Relaxed structures: YScIn2N4

The amount of Pb in YScIn2N4 was varied, by putting it in place of one In atom (site 1 of 2) in cells of 32 and 16 atoms. In each cell the atoms and the lattice relaxed.

Pb substituting for In (site 1 of 2) in YScIn2N4 (Cm), 12.5% Pb, relaxed in r2SCAN (VASP):
32
Lattice="-5.534 -5.0187 -0.0332 -4.5612 1.672 -5.6965 6.503 -1.6695 -5.6279" pbc="T T T"
Y -3.574 -5.017 -11.319
N 0.41 -1.67 -10.623
In -1.05 -3.336 -9.913
N -2.564 -5.007 -9.15
N -2.582 -1.676 -9.154
In -4.089 -3.343 -8.503
In 1.446 -1.655 -8.465
N -0.18 -3.286 -7.755
N -0.094 -0.006 -7.786
Sc -7.077 -3.373 -7.187
Sc -1.586 -1.669 -7.155
Sc -1.587 -5.019 -7.132
N -3.002 0.004 -6.456
N -2.997 -3.343 -6.414
N 2.536 -1.679 -6.41
Y -4.556 -1.668 -5.691
Y 0.987 -0.008 -5.651
Y 0.973 -3.333 -5.625
N -6.15 -3.346 -5.118
N -0.555 -5.017 -4.995
N -0.558 -1.661 -4.968
In -1.994 -3.344 -4.274
In -2.011 0.004 -4.274
In 3.537 -1.681 -4.234
N -3.459 -5.095 -3.541
N -3.474 -1.599 -3.536
Pb -5.045 -3.35 -2.835
In 0.47 -1.688 -2.809
N -1.081 -3.348 -2.137
N -1.139 -0.045 -2.086
Sc -2.535 -1.664 -1.476
N -3.926 -3.339 -0.709

Pb substituting for In (site 1 of 2) in YScIn2N4 (Cm), 12.5% Pb, relaxed in PBE (VASP):
32
Lattice="-5.5637 -5.0478 -0.0369 -4.5891 1.6816 -5.7374 6.5341 -1.6791 -5.6614" pbc="T T T"
Y -3.597 -5.046 -11.393
N 0.412 -1.68 -10.706
In -1.057 -3.356 -9.984
N -2.583 -5.037 -9.212
N -2.601 -1.686 -9.215
In -4.117 -3.362 -8.56
In 1.446 -1.666 -8.519
N -0.195 -3.31 -7.793
N -0.111 -0.007 -7.825
Sc -1.602 -5.049 -7.184
Sc -7.118 -3.395 -7.238
Sc -1.601 -1.682 -7.212
N -3.017 -3.362 -6.46
N 2.543 -1.689 -6.452
N -3.023 0.005 -6.501
Y 0.976 -3.352 -5.658
Y -4.58 -1.677 -5.735
Y 0.993 -0.01 -5.69
N -6.174 -3.366 -5.169
N -0.554 -5.045 -5.04
N -0.556 -1.67 -5.009
In -2.005 -3.364 -4.304
In 3.557 -1.688 -4.262
In -2.02 0.002 -4.307
N -3.48 -5.121 -3.567
N -3.496 -1.611 -3.562
Pb -5.075 -3.37 -2.855
In 0.468 -1.696 -2.824
N -1.099 -3.366 -2.137
N -1.157 -0.041 -2.086
Sc -2.551 -1.671 -1.49
N -3.952 -3.357 -0.718

Pb substituting for In (site 1 of 2) in YScIn2N4 (Cm), 25% Pb, relaxed in r2SCAN (VASP):
16
Lattice="5.563 1.6826 0.0313 -0.9792 3.3651 5.7005 -0.9818 -3.3565 5.695" pbc="T T T"
Y 0.005 -0.002 0.02
In 2.575 1.689 1.438
N 1.107 0.065 2.178
Pb -0.478 -1.68 2.879
In 5.059 3.366 2.908
N 3.454 1.729 3.638
Sc 2.021 0.02 4.241
N 0.609 -1.664 5.004
N 0.582 1.676 4.954
Y -0.97 0.004 5.721
N 3.006 3.363 6.316
N 3.05 0.006 6.434
In 1.594 1.682 7.13
N 0.096 -0.062 7.868
N 2.448 1.646 9.317
Sc 1.054 -0.001 9.945

Pb substituting for In (site 1 of 2) in YScIn2N4 (Cm), 25% Pb, relaxed in PBE (VASP):
16
Lattice="5.5912 1.692 0.0345 -0.9811 3.3837 5.7405 -0.9839 -3.3751 5.7349" pbc="T T T"
Y 0.009 -0.001 0.019
In 2.591 1.699 1.445
N 1.115 0.064 2.193
Pb -0.481 -1.69 2.899
In 5.084 3.385 2.935
N 3.46 1.733 3.684
Sc 2.032 0.024 4.266
N 0.608 -1.673 5.035
N 0.586 1.684 4.988
Y -0.966 0.003 5.761
N 3.036 3.382 6.349
N 3.075 0.005 6.474
In 1.611 1.691 7.18
N 0.1 -0.061 7.925
N 2.455 1.66 9.401
Sc 1.069 -0.001 10.016
